Relaxed structures: Ta4AlGe

In Ta4AlGe, one Ta atom in 16 was replaced by Ti or Nb. All runs used one cell of 24 atoms, in which the atoms and the lattice relaxed.

Ta4AlGe (P4/mcc), relaxed in r2SCAN:
{"group": "P4/mcc", "cell": {"a": 6.273, "c": 5.154}, "sites": [["Al", "2a", 0, 0, 0.25], ["Ge", "2c", 0.5, 0.5, 0.25], ["Ta", "8m", 0.1608, 0.3437, 0]]}

Ta4AlGe (P4/mcc), relaxed in PBEsol:
{"group": "P4/mcc", "cell": {"a": 6.238, "c": 5.138}, "sites": [["Al", "2a", 0, 0, 0.25], ["Ge", "2c", 0.5, 0.5, 0.25], ["Ta", "8m", 0.1605, 0.3442, 0]]}

Ta4AlGe (P4/mcc), relaxed in HSE06:
{"group": "P4/mcc", "cell": {"a": 6.275, "c": 5.144}, "sites": [["Al", "2a", 0, 0, 0.25], ["Ge", "2c", 0.5, 0.5, 0.25], ["Ta", "8m", 0.1616, 0.3434, 0]]}

Ta4AlGe (P4/mcc), relaxed in HISS:
{"group": "P4/mcc", "cell": {"a": 6.262, "c": 5.119}, "sites": [["Al", "2a", 0, 0, 0.25], ["Ge", "2c", 0.5, 0.5, 0.25], ["Ta", "8m", 0.1622, 0.3434, 0]]}

Ti substituting for Ta in Ta4AlGe (P4/mcc), 1 in 16, relaxed in r2SCAN:
24
Lattice="6.2761 0.0008 5.1432 0.0008 6.2708 5.1432 -6.2761 -0.0008 5.1432" pbc="T T T"
Al 0.005 0.017 1.282
Al 0.002 0.001 3.855
Ta -2.154 1.002 5.143
Ta 4.106 1.003 5.143
Ta 1.009 2.157 5.143
Ta -1.009 4.117 5.143
Al 0.002 0.001 6.432
Ge -3.16 3.128 6.42
Ge 3.14 3.136 6.43
Ta -4.109 0.999 7.712
Ta 2.167 1 7.718
Ta -1.01 2.165 7.713
Ta 5.266 2.166 7.717
Ta -5.275 4.112 7.716
Ta 1.002 4.113 7.714
Ta -2.15 5.256 7.712
Ta 4.126 5.257 7.718
Al 0.005 0.017 9.005
Ge -3.137 3.135 9
Ge 3.116 3.129 9.009
Ti 1.009 2.158 10.286
Ta -0.987 4.099 10.286
Ta -4.114 5.264 10.286
Ta 2.16 5.274 10.286

Ti substituting for Ta in Ta4AlGe (P4/mcc), 1 in 16, relaxed in PBEsol:
24
Lattice="6.2395 0.0002 5.1268 0.0002 6.2344 5.1268 -6.2395 -0.0002 5.1268" pbc="T T T"
Al 0.006 0.021 1.276
Al 0.002 0 3.842
Ta -2.146 0.994 5.127
Ta 4.078 0.993 5.127
Ta 1 2.148 5.127
Ta -1.002 4.092 5.127
Al 0.002 0 6.411
Ge -3.144 3.11 6.399
Ge 3.122 3.117 6.41
Ta -4.081 0.991 7.687
Ta 2.158 0.991 7.693
Ta -1.003 2.156 7.684
Ta 5.236 2.157 7.697
Ta -5.247 4.087 7.694
Ta 0.992 4.087 7.687
Ta -2.14 5.227 7.685
Ta 4.099 5.227 7.695
Al 0.006 0.021 8.977
Ge -3.118 3.117 8.971
Ge 3.095 3.11 8.982
Ti 1.003 2.151 10.254
Ta -0.977 4.067 10.254
Ta -4.087 5.235 10.254
Ta 2.15 5.246 10.254

Ti substituting for Ta in Ta4AlGe (P4/mcc), 1 in 16, relaxed in HSE06:
24
Lattice="6.2774 0.0012 5.1329 0.0012 6.2719 5.1329 -6.2774 -0.0012 5.1329" pbc="T T T"
Al 0.005 0.017 1.278
Al 0.001 0.002 3.847
Ta -2.155 1.007 5.133
Ta 4.109 1.01 5.133
Ta 1.015 2.156 5.133
Ta -1.015 4.118 5.133
Al 0.001 0.002 6.419
Ge -3.159 3.128 6.407
Ge 3.139 3.137 6.417
Ta -4.112 1.005 7.694
Ta 2.166 1.006 7.705
Ta -1.014 2.164 7.702
Ta 5.263 2.166 7.697
Ta -5.27 4.113 7.697
Ta 1.007 4.114 7.702
Ta -2.149 5.252 7.696
Ta 4.128 5.253 7.703
Al 0.005 0.017 8.987
Ge -3.138 3.136 8.982
Ge 3.118 3.13 8.991
Ti 1.015 2.158 10.266
Ta -0.991 4.099 10.266
Ta -4.115 5.262 10.266
Ta 2.157 5.268 10.266

Nb substituting for Ta in Ta4AlGe (P4/mcc), 1 in 16, relaxed in r2SCAN:
24
Lattice="6.2755 -0.0007 5.1585 -0.0007 6.2721 5.1585 -6.2755 0.0007 5.1585" pbc="T T T"
Al 0 0.009 1.289
Ta -2.156 1.009 5.159
Ta 4.112 1.004 5.159
Ta 1.009 2.155 5.159
Ta -1.012 4.121 5.159
Ge -3.145 3.139 6.448
Ge 3.141 3.134 6.448
Ta -4.115 1.005 7.744
Ta 2.161 1.004 7.731
Ta -1.015 2.157 7.724
Ta -5.268 4.12 7.75
Ta 1.007 4.12 7.726
Ta -2.156 5.263 7.74
Ta 4.12 5.262 7.735
Ta 5.26 2.157 7.751
Al 0 0.009 9.028
Ge -3.135 3.135 9.028
Ge 3.131 3.138 9.027
Al -0.001 6.269 9.028
Nb 1.016 2.156 10.317
Ta -1.001 4.106 10.317
Ta -4.12 5.258 10.317
Ta 2.158 5.269 10.317
Al -0.001 6.269 11.606

Nb substituting for Ta in Ta4AlGe (P4/mcc), 1 in 16, relaxed in PBEsol:
24
Lattice="6.2385 -0.0012 5.1419 -0.0012 6.2355 5.1419 -6.2385 0.0012 5.1419" pbc="T T T"
Al 0 0.01 1.284
Ta -2.147 1.001 5.142
Ta 4.084 0.996 5.142
Ta 1 2.147 5.142
Ta -1.004 4.093 5.142
Ge -3.128 3.12 6.427
Ge 3.122 3.116 6.427
Ta -4.087 0.997 7.719
Ta 2.152 0.996 7.706
Ta -1.007 2.149 7.699
Ta 5.231 2.147 7.726
Ta -5.24 4.093 7.725
Ta 0.998 4.092 7.701
Ta -2.147 5.234 7.715
Ta 4.092 5.233 7.711
Al 0 0.01 8.999
Ge -3.116 3.117 8.999
Ge 3.111 3.119 8.999
Al -0.001 6.232 8.999
Nb 1.009 2.146 10.284
Ta -0.99 4.076 10.284
Ta -4.093 5.231 10.284
Ta 2.148 5.239 10.284
Al -0.001 6.232 11.569

Nb substituting for Ta in Ta4AlGe (P4/mcc), 1 in 16, relaxed in HSE06:
24
Lattice="6.2768 -0.001 5.1479 -0.001 6.2725 5.1479 -6.2768 0.001 5.1479" pbc="T T T"
Al 0.001 0.011 1.285
Ta -2.156 1.015 5.148
Ta 4.115 1.009 5.148
Ta 1.014 2.153 5.148
Ta -1.017 4.124 5.148
Ge -3.146 3.139 6.435
Ge 3.141 3.134 6.435
Ta -4.118 1.011 7.727
Ta 2.159 1.01 7.717
Ta -1.021 2.156 7.708
Ta 5.256 2.155 7.736
Ta -5.265 4.123 7.734
Ta 1.012 4.122 7.71
Ta -2.154 5.258 7.723
Ta 4.122 5.257 7.721
Al 0.001 0.011 9.01
Ge -3.136 3.135 9.009
Ge 3.13 3.138 9.009
Al -0.002 6.269 9.009
Nb 1.027 2.153 10.296
Ta -1.005 4.103 10.296
Ta -4.123 5.253 10.296
Ta 2.156 5.263 10.296
Al -0.002 6.269 11.582

Nb substituting for Ta in Ta4AlGe (P4/mcc), 1 in 16, relaxed in HISS:
24
Lattice="6.2646 -0.0007 5.1224 -0.0007 6.26 5.1224 -6.2646 0.0007 5.1224" pbc="T T T"
Al 0.002 0.011 1.279
Ta -2.153 1.016 5.122
Ta 4.108 1.011 5.122
Ta 1.015 2.149 5.122
Ta -1.018 4.115 5.122
Ge -3.139 3.133 6.403
Ge 3.135 3.127 6.403
Ta -4.11 1.012 7.688
Ta 2.154 1.012 7.679
Ta -1.023 2.152 7.67
Ta 5.242 2.152 7.697
Ta -5.251 4.114 7.695
Ta 1.014 4.113 7.673
Ta -2.15 5.243 7.685
Ta 4.114 5.243 7.682
Al 0.002 0.011 8.966
Ge -3.13 3.128 8.964
Ge 3.126 3.132 8.964
Al -0.002 6.257 8.965
Nb 1.029 2.151 10.245
Ta -1.009 4.096 10.245
Ta -4.114 5.238 10.245
Ta 2.152 5.25 10.245
Al -0.002 6.257 11.525
